Relaxed structures: Zn5S4Se

Films of Zn5S4Se with (100) faces were cut to different thicknesses. Each has the bulk's composition, and bare surfaces. Indices refer to the conventional cell of the ordered crystal (Imm2). On the cubic axes of the simpler crystal in which S and Se aren't told apart, (100) is of the type {110}. The in-plane lattice was held at the bulk's, and all atoms relaxed.

The (100) surface of Zn5S4Se (Imm2), 3.8 Å film, relaxed in r2SCAN (VASP):
20
Lattice="5.4355 0 0 0 19.2502 0 0 0 14.9138" pbc="T T F"
Se 1.561 9.625 6.092
S 1.569 5.725 6.355
S 1.569 13.526 6.355
S 1.563 1.911 6.469
S 1.563 17.339 6.469
Zn 2.525 7.659 7.047
Zn 2.525 11.591 7.047
Zn 2.517 3.839 7.182
Zn 2.517 15.412 7.182
Zn 2.475 0 7.285
Zn 5.192 9.625 7.628
Zn 5.235 5.786 7.731
Zn 5.235 13.464 7.731
Zn 5.243 1.966 7.866
Zn 5.243 17.284 7.866
S 4.281 7.714 8.444
S 4.281 11.536 8.444
S 4.287 3.9 8.559
S 4.287 15.35 8.559
Se 4.278 0 8.822

The (100) surface of Zn5S4Se (Imm2), 3.8 Å film, relaxed in PBEsol (GPAW):
20
Lattice="5.4063 0 0 0 19.1331 0 0 0 14.9138" pbc="T T F"
Se 1.553 9.567 6.066
S 1.556 5.687 6.341
S 1.556 13.446 6.341
S 1.552 1.895 6.469
S 1.552 17.238 6.469
Zn 2.514 7.613 7.038
Zn 2.514 11.52 7.038
Zn 2.502 3.816 7.189
Zn 2.502 15.317 7.189
Zn 2.473 0 7.298
Zn 5.176 9.567 7.615
Zn 5.205 5.751 7.725
Zn 5.205 13.382 7.725
Zn 5.217 1.954 7.876
Zn 5.217 17.18 7.876
S 4.255 7.671 8.444
S 4.255 11.462 8.444
S 4.259 3.88 8.573
S 4.259 15.254 8.573
Se 4.256 0 8.848

The (100) surface of Zn5S4Se (Imm2), 5.7 Å film, relaxed in r2SCAN (VASP):
30
Lattice="5.4355 0 0 0 19.2502 0 0 0 16.8277" pbc="T T F"
Se 1.375 9.625 6.265
S 1.39 1.957 6.384
S 1.414 5.745 6.408
S 1.414 13.505 6.408
S 1.39 17.294 6.384
Zn 2.413 0 6.826
Zn 2.524 3.84 6.879
Zn 2.529 7.645 6.878
Zn 2.529 11.605 6.878
Zn 2.524 15.41 6.879
Se 4.223 0 8.414
Zn 0.213 1.992 8.414
S 4.236 3.87 8.414
Zn 0.199 5.772 8.414
S 4.239 7.682 8.414
Zn 0.151 9.625 8.414
S 4.239 11.569 8.414
Zn 0.199 13.479 8.414
S 4.236 15.38 8.414
Zn 0.213 17.259 8.414
Zn 2.524 3.84 9.948
Zn 2.529 7.645 9.949
Zn 2.529 11.605 9.949
Zn 2.524 15.41 9.948
Zn 2.413 0 10.001
S 1.39 1.957 10.444
S 1.414 5.745 10.42
S 1.414 13.505 10.42
S 1.39 17.294 10.444
Se 1.375 9.625 10.563

The (100) surface of Zn5S4Se (Imm2), 5.7 Å film, relaxed in PBEsol (GPAW):
30
Lattice="5.4063 0 0 0 19.1331 0 0 0 16.8277" pbc="T T F"
Se 1.359 9.567 6.262
S 1.371 1.945 6.38
S 1.398 5.713 6.407
S 1.398 13.42 6.407
S 1.371 17.188 6.38
Zn 2.397 0 6.847
Zn 2.503 3.817 6.899
Zn 2.517 7.602 6.893
Zn 2.517 11.531 6.893
Zn 2.503 15.316 6.899
Se 4.212 0 8.414
Zn 0.229 1.986 8.414
S 4.221 3.85 8.414
Zn 0.207 5.742 8.414
S 4.227 7.64 8.414
Zn 0.17 9.567 8.414
S 4.227 11.493 8.414
Zn 0.207 13.391 8.414
S 4.221 15.283 8.414
Zn 0.229 17.147 8.414
Zn 2.503 3.817 9.929
Zn 2.517 7.602 9.934
Zn 2.517 11.531 9.934
Zn 2.503 15.316 9.929
Zn 2.397 0 9.981
S 1.371 1.945 10.447
S 1.398 5.713 10.421
S 1.398 13.42 10.421
S 1.371 17.188 10.447
Se 1.359 9.567 10.566

The (100) surface of Zn5S4Se (Imm2), 7.7 Å film, relaxed in r2SCAN (VASP):
40
Lattice="5.4355 0 0 0 19.2502 0 0 0 18.7415" pbc="T T F"
Se 1.381 9.625 6.178
S 1.393 1.956 6.362
S 1.406 5.741 6.375
S 1.406 13.509 6.375
S 1.393 17.294 6.362
Zn 2.38 0 6.901
Zn 2.47 7.651 6.937
Zn 2.47 11.599 6.937
Zn 2.477 3.844 6.964
Zn 2.477 15.406 6.964
Zn 0.052 9.625 8.214
Zn 0.146 1.995 8.299
Zn 0.121 5.777 8.286
Zn 0.121 13.474 8.286
Zn 0.146 17.255 8.299
S 4.184 7.679 8.441
S 4.184 11.572 8.441
Se 4.179 0 8.471
S 4.188 3.872 8.471
S 4.188 15.378 8.471
S 1.466 1.946 10.301
S 1.471 5.753 10.271
Se 1.461 9.625 10.27
S 1.471 13.497 10.271
S 1.466 17.304 10.301
Zn 2.864 7.63 10.443
Zn 2.864 11.62 10.443
Zn 2.77 0 10.527
Zn 2.839 3.849 10.456
Zn 2.839 15.402 10.456
Zn 5.188 1.974 11.805
Zn 5.195 5.781 11.778
Zn 5.098 9.625 11.84
Zn 5.195 13.469 11.778
Zn 5.188 17.276 11.805
S 4.124 3.884 12.367
S 4.111 7.669 12.38
S 4.111 11.581 12.38
S 4.124 15.366 12.367
Se 4.099 0 12.563

The (100) surface of Zn5S4Se (Imm2), 7.7 Å film, relaxed in PBEsol (GPAW):
40
Lattice="5.4063 0 0 0 19.1331 0 0 0 18.7415" pbc="T T F"
Se 1.369 9.567 6.172
S 1.376 1.944 6.374
S 1.395 5.7 6.378
S 1.395 13.433 6.378
S 1.376 17.189 6.374
Zn 2.357 0 6.943
Zn 2.463 3.815 6.999
Zn 2.449 7.604 6.958
Zn 2.449 11.529 6.958
Zn 2.463 15.318 6.999
Zn 0.055 9.567 8.204
Zn 0.156 1.983 8.317
Zn 0.124 5.74 8.287
Zn 0.124 13.393 8.287
Zn 0.156 17.15 8.317
S 4.168 7.632 8.441
S 4.168 11.501 8.441
Se 4.16 0 8.496
S 4.173 3.848 8.488
S 4.173 15.285 8.488
Se 1.457 9.567 10.246
S 1.465 1.934 10.3
S 1.469 5.719 10.253
S 1.469 13.414 10.253
S 1.465 17.199 10.3
Zn 2.859 7.584 10.424
Zn 2.859 11.55 10.424
Zn 2.758 0 10.537
Zn 2.828 3.826 10.455
Zn 2.828 15.307 10.455
Zn 5.166 5.752 11.743
Zn 5.166 13.381 11.743
Zn 5.152 1.962 11.783
Zn 5.06 9.567 11.799
Zn 5.152 17.171 11.783
S 4.098 3.867 12.364
S 4.079 7.623 12.368
S 4.079 11.51 12.368
S 4.098 15.266 12.364
Se 4.072 0 12.569
